Crystal record: CaBi2SnO6 (P-6m2)

CaBi2SnO6 was built from CaLa2HfO6 (P-6m2; itself made from YScO3 by substitution) by replacing La by Bi, then replacing Hf by Sn.

HSE06: hybrid DFT (VASP), gave the structure
r2SCAN: meta-GGA DFT (VASP), relaxed for itself
SevenNet-l3i5: machine-learned potential, relaxed for itself

Computing times, on virtual CPUs of a shared Intel Xeon server
Method | k-points | One run
HSE06 (VASP) | 3×3×1 | not given
r2SCAN (VASP) | 8×8×2 | not given
rSCAN (VASP) | 8×8×2 | not given
TASK (GPAW) | 8×8×2 | 4.1 min on 4 CPUs
Hartree-Fock (VASP) | 4×4×1 | not given
SevenNet-l3i5 | n/a | under 1 s on 1 CPU
One run is the wall time to compute the 10-atom cell from scratch, at fixed geometry with those k-points, plus any analysis of its bands, orbitals and charges, which differs between methods. Semilocal runs correct the energies, forces and stresses of HSE06 (VASP) for a coarse k-mesh, and a single run's time leaves them out.

A machine-learned potential finds that this structure, once disturbed, distorts and gains at least 53 meV per atom. Spin-orbit coupling is left out of the properties listed below, though the crystal holds Bi. The HSE06 k-mesh is coarse, which can put its gap about 0.1 eV off.

data_CaBi2SnO6
_symmetry_space_group_name_H-M 'P-6m2'
_symmetry_Int_Tables_number 187
_cell_length_a 3.805
_cell_length_b 3.805
_cell_length_c 12.415
_cell_angle_alpha 90
_cell_angle_beta 90
_cell_angle_gamma 120
loop_
_atom_site_label
_atom_site_fract_x
_atom_site_fract_y
_atom_site_fract_z
O1 0.6667 0.3333 0.3149
O2 0 0 0.5
O3 0 0 0
O4 0.3333 0.6667 0.1553
Ca1 0.6667 0.3333 0.5
Bi1 0 0 0.2642
Sn1 0.3333 0.6667 0

Property | HSE06 | r2SCAN | SevenNet-l3i5
Band gap (eV) | 1.97 | 1.20 | n/a
Formation energy (eV/atom) | −1.506 | −1.675 | −1.554
Volume per atom (Å³) | 15.56 | 15.68 | 16.21
Bulk modulus (GPa) | n/a | n/a | 110
Harmonic-mean electron mass (m_e) | n/a | 0.873 | n/a

In HSE06 the gap is indirect. Hartree-Fock typically makes a semiconductor's gap 5.9 eV too wide. Hartree-Fock in the program VASP disagrees on the band gap, giving 8.27 eV.

At 0 K, SevenNet-l3i5 finds it unstable, with imaginary vibration at the zone centre (down to 143i cm⁻¹).